Relaxed structures: Hf2GaSb3

In Hf2GaSb3 at 3 GPa, every Sb atom was replaced by Pb or Bi. Each began in the structure of Hf2GaSb3, and the atoms and the lattice relaxed at 3 GPa within its symmetry.

Hf2GaSb3 (P-4m2), at 3 GPa, relaxed in vdW-DF3-opt1 (Quantum ESPRESSO):
{"group": "P-4m2", "cell": {"a": 3.862, "c": 8.513}, "sites": [["Ga", "1a", 0, 0, 0], ["Hf", "2g", 0, 0.5, 0.2603], ["Sb", "1b", 0.5, 0.5, 0], ["Sb", "2g", 0, 0.5, 0.6167]]}

Hf2GaSb3 (P-4m2), at 3 GPa, relaxed in optB88-vdW (VASP):
{"group": "P-4m2", "cell": {"a": 3.909, "c": 8.59}, "sites": [["Ga", "1a", 0, 0, 0], ["Hf", "2g", 0, 0.5, 0.2607], ["Sb", "1b", 0.5, 0.5, 0], ["Sb", "2g", 0, 0.5, 0.6179]]}

Hf2GaSb3 (P-4m2), at 3 GPa, relaxed in rSCAN (VASP):
{"group": "P-4m2", "cell": {"a": 3.871, "c": 8.582}, "sites": [["Ga", "1a", 0, 0, 0], ["Hf", "2g", 0, 0.5, 0.2601], ["Sb", "1b", 0.5, 0.5, 0], ["Sb", "2g", 0, 0.5, 0.6157]]}

Hf2GaPb3 (P-4m2), at 3 GPa, relaxed in r2SCAN (our DFT code):
{"group": "P-4m2", "cell": {"a": 4.057, "c": 8.419}, "sites": [["Ga", "1a", 0, 0, 0], ["Hf", "2g", 0, 0.5, 0.2726], ["Pb", "1b", 0.5, 0.5, 0], ["Pb", "2g", 0, 0.5, 0.6434]]}

Hf2GaPb3 (P-4m2), at 3 GPa, relaxed in PBEsol (our DFT code):
{"group": "P-4m2", "cell": {"a": 4.037, "c": 8.298}, "sites": [["Ga", "1a", 0, 0, 0], ["Hf", "2g", 0, 0.5, 0.2725], ["Pb", "1b", 0.5, 0.5, 0], ["Pb", "2g", 0, 0.5, 0.6429]]}

Hf2GaPb3 (P-4m2), at 3 GPa, relaxed in rSCAN (VASP):
{"group": "P-4m2", "cell": {"a": 4.052, "c": 8.412}, "sites": [["Ga", "1a", 0, 0, 0], ["Hf", "2g", 0, 0.5, 0.2717], ["Pb", "1b", 0.5, 0.5, 0], ["Pb", "2g", 0, 0.5, 0.6429]]}

Hf2GaPb3 (P-4m2), at 3 GPa, relaxed in HSE06 (our DFT code):
{"group": "P-4m2", "cell": {"a": 4.064, "c": 8.411}, "sites": [["Ga", "1a", 0, 0, 0], ["Hf", "2g", 0, 0.5, 0.2763], ["Pb", "1b", 0.5, 0.5, 0], ["Pb", "2g", 0, 0.5, 0.6474]]}

Hf2GaBi3 (P-4m2), at 3 GPa, relaxed in r2SCAN (our DFT code):
{"group": "P-4m2", "cell": {"a": 4.002, "c": 8.739}, "sites": [["Bi", "1b", 0.5, 0.5, 0], ["Bi", "2g", 0, 0.5, 0.6203], ["Ga", "1a", 0, 0, 0], ["Hf", "2g", 0, 0.5, 0.2581]]}

Hf2GaBi3 (P-4m2), at 3 GPa, relaxed in PBEsol (our DFT code):
{"group": "P-4m2", "cell": {"a": 3.974, "c": 8.646}, "sites": [["Bi", "1b", 0.5, 0.5, 0], ["Bi", "2g", 0, 0.5, 0.6196], ["Ga", "1a", 0, 0, 0], ["Hf", "2g", 0, 0.5, 0.2578]]}

Hf2GaBi3 (P-4m2), at 3 GPa, relaxed in vdW-DF3-opt1 (Quantum ESPRESSO):
{"group": "P-4m2", "cell": {"a": 3.989, "c": 8.644}, "sites": [["Bi", "1b", 0.5, 0.5, 0], ["Bi", "2g", 0, 0.5, 0.6211], ["Ga", "1a", 0, 0, 0], ["Hf", "2g", 0, 0.5, 0.2584]]}

Hf2GaBi3 (P-4m2), at 3 GPa, relaxed in optB88-vdW (VASP):
{"group": "P-4m2", "cell": {"a": 4.04, "c": 8.727}, "sites": [["Bi", "1b", 0.5, 0.5, 0], ["Bi", "2g", 0, 0.5, 0.6218], ["Ga", "1a", 0, 0, 0], ["Hf", "2g", 0, 0.5, 0.2587]]}

Hf2GaBi3 (P-4m2), at 3 GPa, relaxed in rSCAN (VASP):
{"group": "P-4m2", "cell": {"a": 4.002, "c": 8.732}, "sites": [["Bi", "1b", 0.5, 0.5, 0], ["Bi", "2g", 0, 0.5, 0.6203], ["Ga", "1a", 0, 0, 0], ["Hf", "2g", 0, 0.5, 0.2577]]}

Hf2GaBi3 (P-4m2), at 3 GPa, relaxed in HSE06 (our DFT code):
{"group": "P-4m2", "cell": {"a": 3.991, "c": 8.737}, "sites": [["Bi", "1b", 0.5, 0.5, 0], ["Bi", "2g", 0, 0.5, 0.6185], ["Ga", "1a", 0, 0, 0], ["Hf", "2g", 0, 0.5, 0.2588]]}
